Relaxed structures: YCuP

One point defect at a time was put into YCuP: P vacancy; Cu-on-P antisite; Y interstitial. The perfect cell has 24 atoms. Its lattice was held, and the atoms relaxed.

YCuP (P63/mmc), relaxed in r2SCAN (VASP):
{"group": "P6_3/mmc", "cell": {"a": 3.9, "c": 7.955}, "sites": [["Cu", "2c", "1/3", "2/3", 0.25], ["P", "2d", "1/3", "2/3", 0.75], ["Y", "2a", 0, 0, 0]]}

YCuP (P63/mmc), relaxed in PBEsol (VASP):
{"group": "P6_3/mmc", "cell": {"a": 3.883, "c": 7.808}, "sites": [["Cu", "2c", "1/3", "2/3", 0.25], ["P", "2d", "1/3", "2/3", 0.75], ["Y", "2a", 0, 0, 0]]}

A neutral P vacancy in YCuP (P63/mmc), 24-atom cell, relaxed in r2SCAN (VASP):
{"group": "P-6m2", "cell": {"a": 7.801, "c": 7.955}, "sites": [["Cu", "1d", "1/3", "2/3", 0.5], ["Cu", "1e", "2/3", "1/3", 0], ["Cu", "3j", 0.1667, 0.3333, 0], ["Cu", "3k", 0.3375, 0.1688, 0.5], ["P", "1c", "1/3", "2/3", 0], ["P", "3j", 0.3336, 0.1668, 0], ["P", "3k", 0.1668, 0.3336, 0.5], ["Y", "2g", 0, 0, 0.2491], ["Y", "6n", 0.0021, 0.5011, 0.2515]]}

A neutral P vacancy in YCuP (P63/mmc), 24-atom cell, relaxed in PBEsol (VASP):
{"group": "P-6m2", "cell": {"a": 7.766, "c": 7.808}, "sites": [["Cu", "1a", 0, 0, 0], ["Cu", "1f", "2/3", "1/3", 0.5], ["Cu", "3j", 0.0002, 0.5001, 0], ["Cu", "3k", 0.1624, 0.3247, 0.5], ["P", "1e", "2/3", "1/3", 0], ["P", "3j", 0.1665, 0.3331, 0], ["P", "3k", 0.0007, 0.5003, 0.5], ["Y", "2h", "1/3", "2/3", 0.2498], ["Y", "6n", 0.3367, 0.1684, 0.2511]]}

A neutral Cu-on-P antisite in YCuP (P63/mmc), 24-atom cell, relaxed in r2SCAN (VASP):
{"group": "P-6m2", "cell": {"a": 7.801, "c": 7.955}, "sites": [["Cu", "1a", 0, 0, 0], ["Cu", "1b", 0, 0, 0.5], ["Cu", "1f", "2/3", "1/3", 0.5], ["Cu", "3j", 0.5002, 0.0004, 0], ["Cu", "3k", 0.1714, 0.3428, 0.5], ["P", "1e", "2/3", "1/3", 0], ["P", "3j", 0.1671, 0.3341, 0], ["P", "3k", 0.5006, 0.0011, 0.5], ["Y", "2h", "1/3", "2/3", 0.2473], ["Y", "6n", 0.3343, 0.1672, 0.2527]]}

A neutral Cu-on-P antisite in YCuP (P63/mmc), 24-atom cell, relaxed in PBEsol (VASP):
{"group": "P-6m2", "cell": {"a": 7.766, "c": 7.808}, "sites": [["Cu", "1a", 0, 0, 0], ["Cu", "1b", 0, 0, 0.5], ["Cu", "1f", "2/3", "1/3", 0.5], ["Cu", "3j", 0.5002, 0.0005, 0], ["Cu", "3k", 0.1715, 0.343, 0.5], ["P", "1e", "2/3", "1/3", 0], ["P", "3j", 0.167, 0.3341, 0], ["P", "3k", 0.5006, 0.0013, 0.5], ["Y", "2h", "1/3", "2/3", 0.2472], ["Y", "6n", 0.3351, 0.1675, 0.2524]]}

A neutral Y interstitial in YCuP (P63/mmc), 24-atom cell, relaxed in r2SCAN (VASP):
25
Lattice="7.8008 0 0 -3.9004 6.7557 0 0 0 7.9551" pbc="T T T"
Y 2.101 3.443 0.037
Y 5.737 3.443 0.036
Y 3.919 6.592 0.037
Y 0.019 6.745 0.015
Cu 0.018 2.241 1.106
P 3.919 4.493 1.939
P 1.958 1.122 1.999
P 5.881 1.122 1.999
Cu 3.92 2.207 1.987
P 0.019 4.48 1.999
Cu -1.902 5.635 1.987
Cu 1.94 5.636 1.987
Y 0.019 2.241 3.7
Y 0.019 6.745 4.043
Y 2.325 3.572 4.068
Y 5.514 3.572 4.068
Y 3.919 6.334 4.068
Cu 1.887 1.162 5.886
Cu 5.951 1.162 5.886
Cu 0.019 4.398 5.886
P 3.919 2.202 6.044
P -1.897 5.638 6.044
P 1.935 5.638 6.044
Cu 3.919 4.493 6.143
P 0.019 2.241 6.524

A neutral Y interstitial in YCuP (P63/mmc), 24-atom cell, relaxed in PBEsol (VASP):
25
Lattice="7.7663 0 0 -3.8831 6.7258 0 0 0 7.8084" pbc="T T T"
Y 2.093 3.428 0.036
Y 5.712 3.428 0.036
Y 3.902 6.562 0.036
Y 0.019 6.715 0.013
Cu 0.02 2.23 1.071
Cu 3.902 2.194 1.947
P 3.902 4.473 1.893
Cu -1.891 5.613 1.947
Cu 1.928 5.613 1.947
P 1.943 1.12 1.973
P 5.861 1.12 1.972
P 0.019 4.453 1.972
Y 0.019 2.231 3.642
Y 2.308 3.553 3.98
Y 5.495 3.553 3.98
Y 3.902 6.313 3.98
Y 0.019 6.715 3.973
Cu 1.881 1.156 5.789
Cu 5.923 1.156 5.79
Cu 0.019 4.381 5.79
P 3.902 2.192 5.927
P -1.889 5.613 5.927
P 1.927 5.613 5.927
Cu 3.903 4.473 6.025
P 0.019 2.231 6.412
